Relaxed structures: KLi3Ta4O12

In KLi3Ta4O12, one O atom in 24 was replaced by N or S. All runs used one cell of 40 atoms, in which the atoms and the lattice relaxed.

N substituting for O in KLi3Ta4O12 (Im-3), 1 in 24, spin-polarized, relaxed in PBEsol (VASP):
40
Lattice="0.0109 -7.6083 0 0 0 7.6458 -7.6177 0.0109 0" pbc="T T T"
K -7.589 -7.596 0
O -5.298 -6.11 0
N -2.273 -6.131 0
Li -0.124 -3.86 0
Li -3.835 -3.801 0
O -5.339 -1.465 0
O -2.264 -1.466 0
Li -3.836 -0.013 0
O -7.59 -5.318 1.493
O -5.253 -3.788 1.54
O -2.328 -3.805 1.525
O -7.613 -2.271 1.486
Ta -5.717 -5.686 1.909
Ta -5.719 -1.902 1.905
Ta -1.915 -1.914 1.908
Ta -1.908 -5.728 1.958
O -6.11 -7.598 2.289
O -3.801 -1.515 2.335
O -1.448 0.002 2.285
O -3.796 -6.062 2.386
O -6.066 -5.265 3.823
O -1.46 -5.204 3.823
Li -7.6 -3.792 3.823
K -3.807 -3.789 3.823
O -6.08 -2.309 3.823
O -1.533 -2.31 3.823
Li -7.573 -0.026 3.823
Li -3.926 -0.001 3.823
O -3.796 -6.062 5.26
O -3.801 -1.515 5.311
O -6.11 -7.598 5.357
O -1.448 0.002 5.36
Ta -5.717 -5.686 5.737
Ta -1.908 -5.728 5.688
Ta -5.719 -1.902 5.741
Ta -1.915 -1.914 5.738
O -5.253 -3.788 6.105
O -2.328 -3.805 6.121
O -7.59 -5.318 6.153
O -7.613 -2.271 6.16

S substituting for O in KLi3Ta4O12 (Im-3), 1 in 24, relaxed in PBEsol (VASP):
40
Lattice="0.0001 -7.6451 0 0 0 7.776 -7.6895 0 0" pbc="T T T"
K -7.664 -7.615 0
S -2.753 -6.388 0
O -5.536 -6.014 0
Li -3.745 -3.97 0
Li -7.527 -3.841 0
O -5.519 -1.569 0
O -2.162 -1.595 0
Li -3.867 -0.719 0
O -0.033 -5.331 1.531
O -5.371 -3.805 1.627
O -2.355 -3.798 1.633
O -7.688 -2.281 1.576
Ta -5.7 -5.741 1.979
Ta -1.838 -5.632 2.022
Ta -5.769 -1.904 1.957
Ta -1.877 -1.859 1.971
O -3.845 -1.5 2.248
O -6.206 -7.634 2.288
O -1.498 -7.626 2.392
O -3.89 -6.037 2.496
Li -7.614 -7.585 3.888
Li -3.735 -7.552 3.888
O -6.222 -5.322 3.888
O -1.532 -5.241 3.888
Li -7.6 -3.773 3.888
K -3.859 -3.759 3.888
O -6.1 -2.275 3.888
O -1.594 -2.317 3.888
O -3.89 -6.037 5.28
O -1.498 -7.626 5.384
O -6.206 -7.634 5.488
O -3.845 -1.5 5.528
Ta -5.7 -5.741 5.797
Ta -1.838 -5.632 5.754
Ta -5.769 -1.904 5.819
Ta -1.877 -1.859 5.805
O -5.371 -3.805 6.149
O -2.355 -3.798 6.143
O -0.033 -5.331 6.245
O -7.688 -2.281 6.2
